Relaxed structures: Pd2Au2Al

Films of Pd2Au2Al were cut with (001), (110) or (101) faces. Each has the bulk's composition, and bare surfaces. Indices refer to the conventional cell of the ordered crystal (I4/mmm). The in-plane lattice was held at the bulk's, and all atoms relaxed.

Pd2Au2Al (I4/mmm), relaxed in LDA (SIESTA):
{"group": "I4/mmm", "cell": {"a": 2.908, "c": 17.666}, "sites": [["Al", "2a", 0, 0, 0], ["Au", "4e", 0, 0, 0.1937], ["Pd", "4e", 0, 0, 0.4158]]}

The (001) surface of Pd2Au2Al (I4/mmm), 9.0 Å film, relaxed in r2SCAN (our DFT code):
5
Lattice="2.93 0 0 0 2.93 0 0 0 20.0205" pbc="T T F"
Au 1.465 1.465 6.538
Pd 0 0 8.511
Al 1.465 1.465 10.01
Pd 0 0 11.51
Au 1.465 1.465 13.483

The (001) surface of Pd2Au2Al (I4/mmm), 9.0 Å film, relaxed in PBEsol (our DFT code):
5
Lattice="2.9106 0 0 0 2.9106 0 0 0 20.0205" pbc="T T F"
Au 1.455 1.455 6.555
Pd 0 0 8.503
Al 1.455 1.455 10.01
Pd 0 0 11.518
Au 1.455 1.455 13.465

The (001) surface of Pd2Au2Al (I4/mmm), 9.0 Å film, relaxed in LDA (SIESTA):
5
Lattice="2.9088 0 0 0 2.9088 0 0 0 20.0205" pbc="T T F"
Au 1.454 1.454 6.64
Pd 0 0 8.544
Al 1.454 1.454 10.01
Pd 0 0 11.477
Au 1.454 1.454 13.381

The (110) surface of Pd2Au2Al (I4/mmm), 8.2 Å film, relaxed in r2SCAN (our DFT code):
20
Lattice="4.1437 0 0 -2.0718 9.0881 0 0 0 19.166" pbc="T T F"
Al 2.072 0 6.406
Pd 0 1.464 6.525
Au 2.072 3.489 6.542
Au 0 5.599 6.542
Pd 2.072 7.624 6.525
Al 0 0 8.53
Au 0 3.515 8.538
Au 2.072 5.573 8.538
Pd 2.072 1.5 8.568
Pd 0 7.588 8.568
Al 2.072 0 10.637
Pd 0 1.5 10.598
Au 2.072 3.515 10.628
Au 0 5.573 10.628
Pd 2.072 7.588 10.598
Pd 2.072 1.464 12.641
Au 0 3.489 12.625
Au 2.072 5.599 12.625
Pd 0 7.624 12.641
Al 0 0 12.76

The (110) surface of Pd2Au2Al (I4/mmm), 8.2 Å film, relaxed in PBEsol (our DFT code):
20
Lattice="4.1162 0 0 -2.0581 9.0052 0 0 0 19.166" pbc="T T F"
Al 2.058 0 6.392
Pd 0 1.472 6.552
Au 2.058 3.476 6.566
Au 0 5.529 6.566
Pd 2.058 7.533 6.552
Al 0 0 8.537
Pd 2.058 1.502 8.571
Au 0 3.489 8.55
Au 2.058 5.516 8.55
Pd 0 7.504 8.571
Al 2.058 0 10.629
Pd 0 1.502 10.595
Au 2.058 3.489 10.616
Au 0 5.516 10.616
Pd 2.058 7.504 10.595
Pd 2.058 1.472 12.614
Au 0 3.476 12.6
Au 2.058 5.529 12.6
Pd 0 7.533 12.614
Al 0 0 12.774

The (110) surface of Pd2Au2Al (I4/mmm), 8.2 Å film, relaxed in LDA (SIESTA):
20
Lattice="4.1137 0 0 -2.0568 8.8312 0 0 0 19.166" pbc="T T F"
Al 2.057 0 6.362
Pd 0 1.449 6.561
Au 2.057 3.392 6.552
Au 0 5.439 6.552
Pd 2.057 7.382 6.561
Al 0 0 8.538
Pd 2.057 1.474 8.571
Au 0 3.414 8.557
Au 2.057 5.417 8.557
Pd 0 7.358 8.571
Al 2.057 0 10.628
Pd 0 1.474 10.595
Au 2.057 3.414 10.61
Au 0 5.417 10.61
Pd 2.057 7.358 10.595
Pd 2.057 1.449 12.605
Au 0 3.392 12.614
Au 2.057 5.439 12.614
Pd 0 7.382 12.605
Al 0 0 12.804

The (101) surface of Pd2Au2Al (I4/mmm), 8.6 Å film, relaxed in r2SCAN (our DFT code):
15
Lattice="2.93 0 0 -1.465 9.2054 0 0 0 21.125" pbc="T T F"
Pd 1.465 1.16 6.632
Au 1.465 5.286 7.243
Al 1.465 8.679 7.623
Au 0 3.019 8.13
Pd 0 7.042 8.835
Pd 1.465 0.792 9.376
Au 1.465 4.79 10.059
Al 1.465 8.276 10.563
Au 0 2.557 11.066
Pd 0 6.555 11.749
Pd 1.465 0.306 12.29
Au 1.465 4.328 12.995
Al 1.465 7.873 13.502
Au 0 2.061 13.882
Pd 0 6.187 14.493

The (101) surface of Pd2Au2Al (I4/mmm), 8.6 Å film, relaxed in PBEsol (our DFT code):
15
Lattice="2.9106 0 0 -1.4553 9.1221 0 0 0 21.125" pbc="T T F"
Pd 1.455 1.196 6.669
Au 1.455 5.24 7.26
Al 1.455 8.594 7.605
Au 0 3.009 8.186
Pd 0 6.969 8.851
Pd 1.455 0.795 9.38
Au 1.455 4.747 10.053
Al 1.455 8.201 10.563
Au 0 2.534 11.072
Pd 0 6.485 11.746
Pd 1.455 0.312 12.274
Au 1.455 4.271 12.939
Al 1.455 7.809 13.52
Au 0 2.041 13.865
Pd 0 6.085 14.456

The (101) surface of Pd2Au2Al (I4/mmm), 8.6 Å film, relaxed in LDA (SIESTA):
15
Lattice="2.9088 0 0 -1.4544 8.9501 0 0 0 21.125" pbc="T T F"
Pd 1.454 1.179 6.69
Au 1.454 5.221 7.237
Al 1.454 8.387 7.572
Au 0 2.978 8.19
Pd 0 6.83 8.886
Pd 1.454 0.779 9.362
Au 1.454 4.673 10.059
Al 1.454 8.047 10.563
Au 0 2.47 11.066
Pd 0 6.364 11.763
Pd 1.454 0.313 12.239
Au 1.454 4.165 12.935
Al 1.454 7.707 13.553
Au 0 1.922 13.888
Pd 0 5.965 14.435
